Relaxed structures: CsRb4CuSb2

Shear strain was applied to CsRb4CuSb2 between [0001] and [1-100]. The strain is the decrease of the right angle between them, in hundredths of a radian. Indices refer to the conventional cell of the ordered crystal (R-3m). Only the atoms relaxed in the strained cells.

CsRb4CuSb2 (R-3m), relaxed in vdW-DF-cx (SIESTA):
{"group": "R-3m", "cell": {"a": 6.151, "c": 28.847}, "sites": [["Cs", "3a", 0, 0, 0], ["Cu", "3b", 0, 0, 0.5], ["Rb", "6c", 0, 0, 0.1392], ["Rb", "6c", 0, 0, 0.2828], ["Sb", "6c", 0, 0, 0.4127]]}

CsRb4CuSb2 (R-3m), +0.75% shear strain between [0001] and [1-100], relaxed in HSE06 (VASP):
{"group": "C2/m", "cell": {"a": 10.843, "b": 6.26, "c": 10.398, "beta": 109.91}, "sites": [["Cs", "2a", 0, 0, 0], ["Cu", "2d", 0, 0.5, 0.5], ["Rb", "4i", 0.1366, 0, 0.4117], ["Rb", "4i", 0.2165, 0.5, 0.152], ["Sb", "4i", 0.0869, 0.5, 0.7567]]}

CsRb4CuSb2 (R-3m), +0.75% shear strain between [0001] and [1-100], relaxed in PBEsol (VASP):
{"group": "C2/m", "cell": {"a": 10.659, "b": 6.154, "c": 10.203, "beta": 109.95}, "sites": [["Cs", "2a", 0, 0, 0], ["Cu", "2d", 0, 0.5, 0.5], ["Rb", "4i", 0.1375, 0, 0.4144], ["Rb", "4i", 0.2163, 0.5, 0.1516], ["Sb", "4i", 0.0875, 0.5, 0.7583]]}

CsRb4CuSb2 (R-3m), +0.75% shear strain between [0001] and [1-100], relaxed in r2SCAN (VASP):
{"group": "C2/m", "cell": {"a": 10.796, "b": 6.233, "c": 10.324, "beta": 109.97}, "sites": [["Cs", "2a", 0, 0, 0], ["Cu", "2d", 0, 0.5, 0.5], ["Rb", "4i", 0.1387, 0, 0.418], ["Rb", "4i", 0.216, 0.5, 0.1504], ["Sb", "4i", 0.0867, 0.5, 0.7563]]}

CsRb4CuSb2 (R-3m), +0.75% shear strain between [0001] and [1-100], relaxed in vdW-DF-cx (SIESTA):
{"group": "C2/m", "cell": {"a": 10.653, "b": 6.15, "c": 10.225, "beta": 109.89}, "sites": [["Cs", "2a", 0, 0, 0], ["Cu", "2d", 0, 0.5, 0.5], ["Rb", "4i", 0.1388, 0, 0.4178], ["Rb", "4i", 0.2163, 0.5, 0.1516], ["Sb", "4i", 0.0888, 0.5, 0.7618]]}

CsRb4CuSb2 (R-3m), +1.5% shear strain between [0001] and [1-100], relaxed in HSE06 (VASP):
{"group": "C2/m", "cell": {"a": 10.843, "b": 6.26, "c": 10.373, "beta": 109.53}, "sites": [["Cs", "2a", 0, 0, 0], ["Cu", "2d", 0, 0.5, 0.5], ["Rb", "4i", 0.136, 0, 0.4117], ["Rb", "4i", 0.2156, 0.5, 0.152], ["Sb", "4i", 0.0883, 0.5, 0.7567]]}

CsRb4CuSb2 (R-3m), +1.5% shear strain between [0001] and [1-100], relaxed in PBEsol (VASP):
{"group": "C2/m", "cell": {"a": 10.659, "b": 6.154, "c": 10.178, "beta": 109.57}, "sites": [["Cs", "2a", 0, 0, 0], ["Cu", "2d", 0, 0.5, 0.5], ["Rb", "4i", 0.137, 0, 0.4147], ["Rb", "4i", 0.2155, 0.5, 0.1515], ["Sb", "4i", 0.0888, 0.5, 0.7583]]}

CsRb4CuSb2 (R-3m), +1.5% shear strain between [0001] and [1-100], relaxed in r2SCAN (VASP):
{"group": "C2/m", "cell": {"a": 10.796, "b": 6.233, "c": 10.298, "beta": 109.59}, "sites": [["Cs", "2a", 0, 0, 0], ["Cu", "2d", 0, 0.5, 0.5], ["Rb", "4i", 0.1381, 0, 0.4184], ["Rb", "4i", 0.2151, 0.5, 0.1503], ["Sb", "4i", 0.0881, 0.5, 0.7562]]}

CsRb4CuSb2 (R-3m), +1.5% shear strain between [0001] and [1-100], relaxed in vdW-DF-cx (SIESTA):
{"group": "C2/m", "cell": {"a": 10.653, "b": 6.15, "c": 10.2, "beta": 109.51}, "sites": [["Cs", "2a", 0, 0, 0], ["Cu", "2d", 0, 0.5, 0.5], ["Rb", "4i", 0.1384, 0, 0.418], ["Rb", "4i", 0.2154, 0.5, 0.1515], ["Sb", "4i", 0.0899, 0.5, 0.7617]]}

CsRb4CuSb2 (R-3m), +2.25% shear strain between [0001] and [1-100], relaxed in HSE06 (VASP):
{"group": "C2/m", "cell": {"a": 10.844, "b": 6.26, "c": 10.348, "beta": 109.15}, "sites": [["Cs", "2a", 0, 0, 0], ["Cu", "2d", 0, 0.5, 0.5], ["Rb", "4i", 0.1353, 0, 0.4118], ["Rb", "4i", 0.2149, 0.5, 0.152], ["Sb", "4i", 0.0896, 0.5, 0.7567]]}

CsRb4CuSb2 (R-3m), +2.25% shear strain between [0001] and [1-100], relaxed in PBEsol (VASP):
{"group": "C2/m", "cell": {"a": 10.659, "b": 6.154, "c": 10.153, "beta": 109.19}, "sites": [["Cs", "2a", 0, 0, 0], ["Cu", "2d", 0, 0.5, 0.5], ["Rb", "4i", 0.1364, 0, 0.4144], ["Rb", "4i", 0.2148, 0.5, 0.1518], ["Sb", "4i", 0.0899, 0.5, 0.7582]]}

CsRb4CuSb2 (R-3m), +2.25% shear strain between [0001] and [1-100], relaxed in r2SCAN (VASP):
{"group": "C2/m", "cell": {"a": 10.796, "b": 6.233, "c": 10.273, "beta": 109.21}, "sites": [["Cs", "2a", 0, 0, 0], ["Cu", "2d", 0, 0.5, 0.5], ["Rb", "4i", 0.1375, 0, 0.4183], ["Rb", "4i", 0.2143, 0.5, 0.1504], ["Sb", "4i", 0.0894, 0.5, 0.7561]]}

CsRb4CuSb2 (R-3m), +2.25% shear strain between [0001] and [1-100], relaxed in vdW-DF-cx (SIESTA):
{"group": "C2/m", "cell": {"a": 10.653, "b": 6.15, "c": 10.175, "beta": 109.13}, "sites": [["Cs", "2a", 0, 0, 0], ["Cu", "2d", 0, 0.5, 0.5], ["Rb", "4i", 0.1379, 0, 0.4181], ["Rb", "4i", 0.2147, 0.5, 0.1515], ["Sb", "4i", 0.0911, 0.5, 0.7617]]}
